Magnetic moments of Tl2Mn3BiO8 (R-3m)

The starting structure is that of Li2Fe3BiO8 (R-3m), with Fe replaced by Mn, and Li replaced by Tl.

VASP relaxed the atoms and the lattice in PBE+U, with PBE PAW potentials (O, Mn_pv, Tl_d, Bi), a 520 eV cutoff, Gaussian smearing of 0.05 eV, U = 3.9 eV on Mn d and 4×4×4 k-points along the computed cell's own vectors. r2SCAN was run once at that geometry, with no U, from the same starting spins. The spins are collinear and spin–orbit coupling is left out, so no moment has an orbital part. An atom's moment is the part within a sphere round it, so the atoms' moments needn't add up to the cell's. In a test, such moments on V to Ni lay typically 0.2 to 0.4 μB from measured ordered moments. In a test, a search of spin orders like the one below ended with antiparallel spins for three in four known antiferromagnets, and with parallel ones for seven in eight ferromagnets.

Computing times, on virtual CPUs of a shared Intel Xeon server
Method | k-points | Work | Runs | Total CPU time
PBE+U (VASP) | 4×4×4 | 1 cell of 28 atoms, relaxed | 13 | 6.8 h
r2SCAN (VASP) | 4×4×4 | 1 cell of 28 atoms, fixed geometry | 1 | 1.7 h
A total includes any relaxation, mostly from another method's geometry, and further runs for band edges, spin states, other properties or references, whose cells and meshes can differ.

A machine-learned potential finds that the relaxed structure, once disturbed, distorts and gains about 7 meV per atom or more. In a metal, r2SCAN tends to overstate moments. The PBE+U formation energy is against the pure elements, each relaxed by the same method but with no U on Mn. It includes the fitted corrections of Wang et al. (2021) that the Materials Project uses: −0.687 eV for each O and −1.668 eV for each Mn. In a test on known compounds, such values lay typically 0.05 eV per atom from measured enthalpies, and over 0.18 in one case of ten. It doesn't show whether the crystal is stable against other compounds.

Net spin moment of the 28-atom cell: PBE+U gives 0.01 μB, r2SCAN gives 0.00 μB
Formation energy: PBE+U gives −1.575 eV/atom
Volume: PBE+U gives 14.40 Å³ per atom

In PBE+U the state given has antiparallel spins that cancel, and no gap or one of under 0.1 eV. Its spins started with sizes of 5 μB on Mn. The cell was doubled to hold this order. The crystal was first relaxed from a start with parallel spins, and two other patterns of signs were then tried at that geometry. The lower lay 14 meV per atom of Mn below the first state, so it was relaxed in its turn and is the one given. The first had parallel spins, with a net moment of 27.97 μB for this cell. An order that wasn't tried may lie lower. The relaxation kept the symmetry of the atoms and their starting spins. Any distortions of under 0.02 Å were then averaged out.

The crystal is trigonal (R-3m). Its 28-atom cell in fractional coordinates:
a, b, c = 6.52, 6.52, 11.583 Å; α, β, γ = 106.35°, 73.65°, 120°
O 0.1166 0.8834 0.6502
O 0.3834 0.6166 0.8498
O 0.1064 0.3539 0.1411
O 0.1064 0.8936 0.1411
O 0.6461 0.8936 0.1411
O 0.8539 0.6064 0.3589
O 0.3936 0.6064 0.3589
O 0.3936 0.1461 0.3589
O 0.6166 0.3834 0.1502
O 0.8834 0.1166 0.3498
O 0.6064 0.8539 0.6411
O 0.6064 0.3936 0.6411
O 0.1461 0.3936 0.6411
O 0.3539 0.1064 0.8589
O 0.8936 0.1064 0.8589
O 0.8936 0.6461 0.8589
Mn 0.25 0.75 0.75
Mn 0.25 0.25 0.75
Mn 0.75 0.75 0.75
Mn 0.75 0.25 0.25
Mn 0.75 0.75 0.25
Mn 0.25 0.25 0.25
Tl 0.3141 0.6859 0.0578
Tl 0.1859 0.8141 0.4422
Tl 0.8141 0.1859 0.5578
Tl 0.6859 0.3141 0.9422
Bi 0 0 0
Bi 0.5 0.5 0.5

Spin moments in μB, in the same order of atoms:
PBE+U: 0.13 0.13 −0.02 −0.02 −0.02 −0.02 −0.02 −0.02 −0.13 −0.13 0.03 0.03 0.03 0.03 0.03 0.03 −4.42 −4.42 −4.42 4.42 4.42 4.42 0.02 0.02 −0.02 −0.02 0.00 0.00
r2SCAN: −0.08 −0.08 0.01 0.01 0.01 0.01 0.01 0.01 0.08 0.08 −0.01 −0.01 −0.01 −0.01 −0.01 −0.01 4.20 4.20 4.20 −4.20 −4.20 −4.20 −0.02 −0.02 0.02 0.02 0.00 0.00